Relaxed structures: TiO2

Biaxial strain was applied to TiO2 in the (11-20) plane. Positive strain is tensile. The atoms and the rest of the lattice relaxed, so that the only stress is the imposed one.

TiO2 (P6222), -1.5% biaxial strain in the (11-20) plane, relaxed in PBEsol (VASP):
{"group": "C222", "cell": {"a": 5.825, "b": 9.747, "c": 6.181}, "sites": [["O", "4g", 0, 0.2113, 0], ["O", "8l", 0.1814, 0.3947, 0.6682], ["Ti", "2c", 0, 0.5, 0.5], ["Ti", "4k", 0.25, 0.25, 0.8376]]}

TiO2 (P6222), -3% biaxial strain in the (11-20) plane, relaxed in PBEsol (VASP):
{"group": "C222", "cell": {"a": 5.937, "b": 9.598, "c": 6.087}, "sites": [["O", "4g", 0, 0.2097, 0], ["O", "8l", 0.1816, 0.3957, 0.6699], ["Ti", "2c", 0, 0.5, 0.5], ["Ti", "4k", 0.25, 0.25, 0.8423]]}

TiO2 (P6222), -4.5% biaxial strain in the (11-20) plane, relaxed in PBEsol (VASP):
{"group": "C222", "cell": {"a": 6.046, "b": 9.45, "c": 5.992}, "sites": [["O", "4g", 0, 0.208, 0], ["O", "8l", 0.1817, 0.3968, 0.672], ["Ti", "2c", 0, 0.5, 0.5], ["Ti", "4k", 0.25, 0.25, 0.8474]]}

TiO2 (P6222), -4.5% biaxial strain in the (11-20) plane, other dimensions held, relaxed in PBEsol (VASP):
{"group": "C222", "cell": {"a": 5.713, "b": 9.45, "c": 5.992}, "sites": [["O", "4g", 0, 0.2018, 0], ["O", "8l", 0.1936, 0.3996, 0.6693], ["Ti", "2c", 0, 0.5, 0.5], ["Ti", "4k", 0.25, 0.25, 0.8397]]}
